Relaxed structures: Cd2MgZn3S6

In Cd2MgZn3S6, every S atom was replaced by O or Se. Each began in the structure of Cd2MgZn3S6, and the atoms and the lattice relaxed within its symmetry.

Cd2MgZn3S6 (P1), relaxed in r2SCAN+D3(BJ):
12
Lattice="3.4067 -5.9099 -0.0154 3.4078 5.9106 -0.0131 -2.2536 0.001 6.4246" pbc="T T T"
Cd 3.408 -4.891 -0.015
Mg 3.413 -0.978 0.007
Zn 3.409 2.903 -0.002
S 3.28 -0.96 2.432
S 3.498 2.819 2.35
S 0.06 1.11 2.517
Zn 2.286 -2.924 3.218
Zn 2.283 1.011 3.21
Cd 2.288 4.883 3.194
S 2.198 1.027 5.54
S 2.389 -2.874 5.556
S -1.131 -1.116 5.718

Cd2MgZn3O6 (P1), relaxed in r2SCAN:
12
Lattice="2.8788 -5.0434 0.0223 2.8794 5.0437 0.0232 -1.8388 0.0004 5.4008" pbc="T T T"
Mg 2.865 -0.831 0.036
Zn 2.874 2.467 0.031
O 2.776 -0.818 2.004
O 3.013 2.351 2.024
O 0.094 0.993 2.159
Zn 1.968 -2.463 2.75
Zn 1.963 0.832 2.742
Cd 1.963 4.158 2.703
O 2.074 -2.345 4.734
O 1.843 0.812 4.716
O -0.829 -0.991 4.859
Cd 1.038 -4.161 5.396

Cd2MgZn3O6 (P1), relaxed in r2SCAN+D3(BJ):
12
Lattice="2.8676 -5.0294 0.0249 2.8681 5.0297 0.0257 -1.8267 0.0004 5.3778" pbc="T T T"
Mg 2.854 -0.828 0.039
Zn 2.862 2.46 0.034
O 2.767 -0.816 1.999
O 3.005 2.343 2.019
O 0.096 0.991 2.151
Zn 1.963 -2.455 2.742
Zn 1.959 0.829 2.733
Cd 1.959 4.146 2.692
O 2.071 -2.337 4.719
O 1.838 0.809 4.7
O -0.821 -0.989 4.839
Cd 1.038 -4.15 5.373

Cd2MgZn3Se6 (P1), relaxed in PBEsol:
12
Lattice="3.5699 -6.1852 -0.0212 3.571 6.1859 -0.0194 -2.3717 0.0008 6.7412" pbc="T T T"
Cd 3.572 -5.122 -0.012
Mg 3.583 -1.025 0.004
Zn 3.573 3.043 -0.009
Se 3.651 2.971 2.459
Se 3.443 -1.008 2.562
Se 0.051 1.142 2.629
Zn 2.388 -3.071 3.368
Zn 2.388 1.064 3.36
Cd 2.388 5.113 3.354
Se 2.492 -3.037 5.821
Se 2.316 1.088 5.806
Se -1.208 -1.152 5.987

Cd2MgZn3Se6 (P1), relaxed in r2SCAN+D3(BJ):
12
Lattice="3.5714 -6.1916 -0.0179 3.5723 6.1921 -0.0158 -2.3661 0.001 6.7388" pbc="T T T"
Cd 3.573 -5.127 -0.013
Mg 3.58 -1.026 0.007
Zn 3.574 3.044 -0.005
Se 3.659 2.967 2.465
Se 3.446 -1.007 2.553
Se 0.057 1.15 2.632
Zn 2.395 -3.068 3.372
Zn 2.392 1.062 3.365
Cd 2.394 5.118 3.352
Se 2.496 -3.025 5.828
Se 2.313 1.078 5.812
Se -1.193 -1.158 5.989

Cd2MgZn3Se6 (P1), held on the lattice of Cd2MgZn3S6, relaxed in r2SCAN:
12
Lattice="3.4242 -5.9399 -0.015 3.4255 5.9406 -0.0129 -2.2646 0.0009 6.4586" pbc="T T T"
Mg 3.437 -0.995 0.026
Zn 3.424 2.901 0.013
Se 3.519 2.848 2.37
Se 3.295 -0.948 2.454
Se 0.055 1.134 2.515
Zn 2.289 -2.922 3.248
Zn 2.29 1.035 3.229
Cd 2.306 4.929 3.183
Se 2.398 -2.897 5.6
Se 2.207 1.01 5.574
Se -1.124 -1.142 5.73
Cd 1.164 -4.944 6.425

Cd2MgZn3Se6 (P1), held on the lattice of Cd2MgZn3S6, relaxed in PBEsol:
12
Lattice="3.4024 -5.8977 -0.0194 3.4038 5.8986 -0.0172 -2.2585 0.0009 6.4225" pbc="T T T"
Zn 3.399 2.844 0.013
Mg 3.437 -1.037 0.051
Se 3.482 2.873 2.354
Se 3.275 -0.896 2.466
Se 0.045 1.168 2.468
Zn 2.264 -2.864 3.217
Zn 2.256 1.079 3.208
Cd 2.297 4.95 3.172
Se 2.178 0.968 5.536
Se 2.377 -2.93 5.552
Se -1.107 -1.179 5.697
Cd 1.146 -4.965 6.36

Cd2MgZn3Se6 (P1), held on the lattice of Cd2MgZn3S6, relaxed in r2SCAN+D3(BJ):
12
Lattice="3.4067 -5.91 -0.0154 3.4079 5.9106 -0.0131 -2.2537 0.001 6.4247" pbc="T T T"
Mg 3.42 -1.002 0.033
Zn 3.409 2.876 0.018
Se 3.273 -0.931 2.445
Se 3.502 2.841 2.362
Se 0.053 1.145 2.492
Zn 2.277 -2.895 3.237
Zn 2.273 1.043 3.215
Cd 2.295 4.92 3.155
Se 2.191 0.992 5.547
Se 2.388 -2.891 5.576
Se -1.112 -1.152 5.691
Cd 1.16 -4.936 6.38
